Computed properties of Ta2CrN3 (Immm)

This crystal was derived from Nb2CrN3 (Immm; itself made from NbN by substitution) by replacing Nb by Ta.

Method
VASP relaxed the cell in PBE, with PBE PAW potentials (N, Cr_pv, Ta_pv), a 520 eV cutoff, Gaussian smearing of 0.1 eV. That geometry also served for r2SCAN+rVV10 (VASP). A copy was also relaxed with the machine-learned potential SevenNet-l3i5.

Computing times, on virtual CPUs of a shared server
Method | k-points | One run
PBE (VASP) | 13×13×13 | 2.5 min on 12 CPUs
r2SCAN+rVV10 (VASP) | 13×13×13 | 6.9 min on 16 CPUs
SevenNet-l3i5 | n/a | under 1 s on 1 CPU
One run is the wall time to compute the 6-atom cell from scratch, at fixed geometry with those k-points, plus any analysis of its bands, orbitals and charges, which differs between methods.

A machine-learned potential finds that this structure, once disturbed, distorts and gains at least 43 meV per atom. The density of states is a broadened average over interpolated bands, and can be 20% or more from the value at the Fermi level itself. The spins were started parallel, and another order may lie lower.

Structure
data_Ta2CrN3
_symmetry_space_group_name_H-M 'Immm'
_symmetry_Int_Tables_number 71
_cell_length_a 3.077
_cell_length_b 4.327
_cell_length_c 9.246
_cell_angle_alpha 90
_cell_angle_beta 90
_cell_angle_gamma 90
loop_
_atom_site_label
_atom_site_fract_x
_atom_site_fract_y
_atom_site_fract_z
N1 0 0 0.1531
N2 0 0 0.5
Cr1 0.5 0 0
Ta1 0 0.5 0.1717

Stability
At 0 K, SevenNet-l3i5 finds it unstable, with imaginary vibration in a supercell of 48 atoms (down to 55i cm⁻¹).

Properties
Property | PBE | SevenNet-l3i5 | r2SCAN+rVV10
Formation energy (eV/atom) | −0.741 | −0.731 | n/a
Spin moment per atom (μB) | 0.45 | n/a | 0.49
Volume per atom (Å³) | 10.26 | 10.23 | n/a
Bulk modulus (GPa) | n/a | 328 | n/a
Density of states at E_F (states/eV per atom) | 0.53 | n/a | 0.42

It has no band gap in PBE, and the states at the Fermi level are mainly Ta d and Cr d.